Relaxed structures: Cs2ThCl4Br2

In Cs2ThCl4Br2, a fraction x of the Br atoms was replaced by I. Every composition used one cell of 9 atoms with 2 of these sites, and the atoms and the lattice relaxed.

Cs2ThCl4Br2 (C2/m), relaxed in PBEsol (our DFT code):
{"group": "C2/m", "cell": {"a": 13.446, "b": 7.582, "c": 6.12, "beta": 91.28}, "sites": [["Br", "4i", 0.1774, 0, 0.7587], ["Cl", "8j", 0.0802, 0.2552, 0.2441], ["Cs", "4i", 0.1594, 0.5, 0.7367], ["Th", "2a", 0, 0, 0]]}

Cs2ThCl4Br2 (C2/m), relaxed in SCAN+rVV10 (VASP):
{"group": "C2/m", "cell": {"a": 13.404, "b": 7.602, "c": 6.076, "beta": 90.89}, "sites": [["Br", "4i", 0.1777, 0, 0.7506], ["Cl", "8j", 0.0815, 0.2568, 0.2438], ["Cs", "4i", 0.1592, 0.5, 0.7401], ["Th", "2a", 0, 0, 0]]}

Cs2ThCl4Br2 (C2/m), relaxed in r2SCAN+D3(BJ)+SOC (our DFT code):
{"group": "C2/m", "cell": {"a": 13.496, "b": 7.624, "c": 6.127, "beta": 91.28}, "sites": [["Br", "4i", 0.1771, 0, 0.7554], ["Cl", "8j", 0.0809, 0.2554, 0.2451], ["Cs", "4i", 0.1601, 0.5, 0.7357], ["Th", "2a", 0, 0, 0]]}

Cs2ThCl4IBr (Cm), relaxed in PBEsol (our DFT code):
{"group": "Cm", "cell": {"a": 13.921, "b": 7.655, "c": 6.178, "beta": 91.69}, "sites": [["Br", "2a", 0.1794, 0, 0.7701], ["Cl", "4b", 0.0747, 0.2518, 0.2456], ["Cl", "4b", 0.4276, 0.2438, 0.7536], ["Cs", "2a", 0.1477, 0.5, 0.7344], ["Cs", "2a", 0.3482, 0, 0.2627], ["I", "2a", 0.3158, 0.5, 0.2424], ["Th", "2a", 0.0042, 0, 0.9922]]}

Cs2ThCl4IBr (Cm), relaxed in SCAN+rVV10 (VASP):
{"group": "Cm", "cell": {"a": 13.849, "b": 7.675, "c": 6.132, "beta": 91.62}, "sites": [["Br", "2a", 0.1804, 0, 0.7606], ["Cl", "4b", 0.077, 0.251, 0.2469], ["Cl", "4b", 0.4254, 0.2408, 0.7539], ["Cs", "2a", 0.1484, 0.5, 0.7369], ["Cs", "2a", 0.3455, 0, 0.2616], ["I", "2a", 0.3166, 0.5, 0.2497], ["Th", "2a", 0.0043, 0, 0.9896]]}

Cs2ThCl4IBr (Cm), relaxed in r2SCAN+D3(BJ)+SOC (our DFT code):
{"group": "Cm", "cell": {"a": 13.94, "b": 7.711, "c": 6.181, "beta": 91.71}, "sites": [["Br", "2a", 0.1797, 0, 0.7636], ["Cl", "4b", 0.0765, 0.2509, 0.2458], ["Cl", "4b", 0.4263, 0.2431, 0.7535], ["Cs", "2a", 0.1484, 0.5, 0.7349], ["Cs", "2a", 0.3452, 0, 0.2655], ["I", "2a", 0.3166, 0.5, 0.2464], ["Th", "2a", 0.0044, 0, 0.9909]]}

Cs2ThCl4I2 (C2/m), relaxed in PBEsol (our DFT code):
{"group": "C2/m", "cell": {"a": 14.338, "b": 7.698, "c": 6.219, "beta": 91.66}, "sites": [["Cl", "8j", 0.0685, 0.2529, 0.247], ["Cs", "4i", 0.1429, 0.5, 0.7322], ["I", "4i", 0.1868, 0, 0.7656], ["Th", "2a", 0, 0, 0]]}
